Relaxed structures: Hf6FeSe2

In Hf6FeSe2, one Se atom in 6 was replaced by P, Cl or I. All runs used one cell of 27 atoms, in which the atoms and the lattice relaxed.

P substituting for Se in Hf6FeSe2 (P31m), 1 in 6, relaxed in r2SCAN:
{"group": "R3", "cell": {"a": 12.922, "c": 10.35}, "sites": [["Fe", "9b", 0.0005, 0.6661, 0.3333], ["Hf", "9b", 0.0811, 0.8317, 0.1662], ["Hf", "9b", 0.0818, 0.8309, 0.8348], ["Hf", "9b", 0.082, 0.5845, 0.1658], ["Hf", "9b", 0.1918, 0.0594, 0.3288], ["Hf", "9b", 0.1918, 0.0596, 0.0048], ["Hf", "9b", 0.1963, 0.0599, 0.6664], ["P", "3a", 0, 0, 0.1667], ["Se", "3a", 0, 0, 0.5004], ["Se", "3a", 0, 0, 0.8328], ["Se", "9b", 0.0001, 0.3334, 0.8333]]}

P substituting for Se in Hf6FeSe2 (P31m), 1 in 6, relaxed in PBEsol:
{"group": "R3", "cell": {"a": 12.827, "c": 10.259}, "sites": [["Fe", "9b", 0.0001, 0.6671, 0.9999], ["Hf", "9b", 0.0813, 0.8326, 0.4995], ["Hf", "9b", 0.0822, 0.8315, 0.1676], ["Hf", "9b", 0.0823, 0.5842, 0.4997], ["Hf", "9b", 0.1919, 0.0596, 0.6628], ["Hf", "9b", 0.1919, 0.0597, 0.3375], ["Hf", "9b", 0.1966, 0.0603, 0.9998], ["P", "3a", 0, 0, 0.5001], ["Se", "3a", 0, 0, 0.1661], ["Se", "3a", 0, 0, 0.8337], ["Se", "9b", 0.0002, 0.3335, 0.1667]]}

Cl substituting for Se in Hf6FeSe2 (P31m), 1 in 6, relaxed in r2SCAN:
{"group": "R3", "cell": {"a": 12.956, "c": 10.343}, "sites": [["Cl", "3a", 0, 0, 0.1668], ["Fe", "9b", 0.0012, 0.6673, 0.9999], ["Hf", "9b", 0.0816, 0.5843, 0.4995], ["Hf", "9b", 0.0817, 0.8305, 0.5003], ["Hf", "9b", 0.0819, 0.5843, 0.8335], ["Hf", "9b", 0.1937, 0.4669, 0.0018], ["Hf", "9b", 0.1939, 0.4671, 0.6646], ["Hf", "9b", 0.1963, 0.4699, 0.3335], ["Se", "3a", 0, 0, 0.4976], ["Se", "3a", 0, 0, 0.8359], ["Se", "9b", 0.0003, 0.334, 0.1667]]}

Cl substituting for Se in Hf6FeSe2 (P31m), 1 in 6, relaxed in PBEsol:
{"group": "R3", "cell": {"a": 12.864, "c": 10.251}, "sites": [["Cl", "3a", 0, 0, 0.5001], ["Fe", "9b", 0.0012, 0.6673, 0.3333], ["Hf", "9b", 0.0819, 0.8311, 0.8336], ["Hf", "9b", 0.0821, 0.5841, 0.8329], ["Hf", "9b", 0.0826, 0.5841, 0.1668], ["Hf", "9b", 0.1937, 0.4664, 0.3348], ["Hf", "9b", 0.1943, 0.4669, 0.9984], ["Hf", "9b", 0.1965, 0.4697, 0.6667], ["Se", "3a", 0, 0, 0.169], ["Se", "3a", 0, 0, 0.8311], ["Se", "9b", 0.0002, 0.334, 0.5001]]}

I substituting for Se in Hf6FeSe2 (P31m), 1 in 6, relaxed in r2SCAN:
{"group": "R3", "cell": {"a": 13.046, "c": 10.392}, "sites": [["Fe", "9b", 0.0002, 0.6657, 0.6666], ["Hf", "9b", 0.0782, 0.5831, 0.1674], ["Hf", "9b", 0.0816, 0.8303, 0.1664], ["Hf", "9b", 0.0816, 0.5845, 0.4997], ["Hf", "9b", 0.1909, 0.4629, 0.3363], ["Hf", "9b", 0.1911, 0.4626, 0.9968], ["Hf", "9b", 0.1959, 0.0595, 0.0002], ["I", "3a", 0, 0, 0.4998], ["Se", "3a", 0, 0, 0.1667], ["Se", "3a", 0, 0, 0.8335], ["Se", "9b", 0, 0.3327, 0.1666]]}

I substituting for Se in Hf6FeSe2 (P31m), 1 in 6, relaxed in PBEsol:
{"group": "R3", "cell": {"a": 12.956, "c": 10.294}, "sites": [["Fe", "9b", 0.0001, 0.6657, 0.3333], ["Hf", "9b", 0.0784, 0.5828, 0.8342], ["Hf", "9b", 0.0818, 0.831, 0.8332], ["Hf", "9b", 0.082, 0.5841, 0.1662], ["Hf", "9b", 0.1909, 0.4624, 0.003], ["Hf", "9b", 0.1912, 0.462, 0.6635], ["Hf", "9b", 0.196, 0.0598, 0.6667], ["I", "3a", 0, 0, 0.1664], ["Se", "3a", 0, 0, 0.4999], ["Se", "3a", 0, 0, 0.8336], ["Se", "9b", 0.0001, 0.3327, 0.8333]]}
